Relaxed structures: GeSiO4

A uniaxial stress strained GeSiO4 along [100]. Positive strain is tensile. Indices refer to the conventional cell of the ordered crystal (P21). On the tetragonal axes of the simpler crystal in which Si and Ge aren't told apart, [100] is of the type <100>. The atoms and the rest of the lattice relaxed, so that the only stress is the imposed one.

GeSiO4 (P21), +1% uniaxial strain along [100], relaxed in PBE (VASP):
{"group": "P2_1", "cell": {"a": 5.13, "b": 5.115, "c": 7.137, "beta": 90.28}, "sites": [["Ge", "2a", 0.0573, 0.6975, 0.1283], ["O", "2a", 0.0193, 0.3598, 0.083], ["O", "2a", 0.1335, 0.2858, 0.6787], ["O", "2a", 0.3852, 0.7529, 0.1882], ["O", "2a", 0.4931, 0.5985, 0.5434], ["Si", "2a", 0.4417, 0.3055, 0.6224]]}

GeSiO4 (P21), +2% uniaxial strain along [100], relaxed in PBE (VASP):
{"group": "P2_1", "cell": {"a": 5.181, "b": 5.115, "c": 7.133, "beta": 90.32}, "sites": [["Ge", "2a", 0.0544, 0.6974, 0.1288], ["O", "2a", 0.0192, 0.3594, 0.0834], ["O", "2a", 0.1403, 0.2848, 0.6812], ["O", "2a", 0.3785, 0.754, 0.1899], ["O", "2a", 0.4929, 0.5989, 0.5436], ["Si", "2a", 0.4448, 0.3055, 0.623]]}

GeSiO4 (P21), +3% uniaxial strain along [100], relaxed in PBE (VASP):
{"group": "P2_1", "cell": {"a": 5.232, "b": 5.115, "c": 7.128, "beta": 90.35}, "sites": [["Ge", "2a", 0.0513, 0.6973, 0.1292], ["O", "2a", 0.0187, 0.359, 0.0838], ["O", "2a", 0.1474, 0.2841, 0.684], ["O", "2a", 0.3716, 0.7548, 0.1919], ["O", "2a", 0.493, 0.5992, 0.5438], ["Si", "2a", 0.4479, 0.3055, 0.6236]]}

GeSiO4 (P21), +3% uniaxial strain along [100], other dimensions held, relaxed in PBE (VASP):
{"group": "P2_1", "cell": {"a": 5.232, "b": 5.115, "c": 7.144, "beta": 90.29}, "sites": [["Ge", "2a", 0.0512, 0.6978, 0.1291], ["O", "2a", 0.0178, 0.3598, 0.0833], ["O", "2a", 0.1477, 0.2848, 0.6844], ["O", "2a", 0.3713, 0.7543, 0.1925], ["O", "2a", 0.494, 0.5982, 0.5433], ["Si", "2a", 0.4482, 0.305, 0.6236]]}
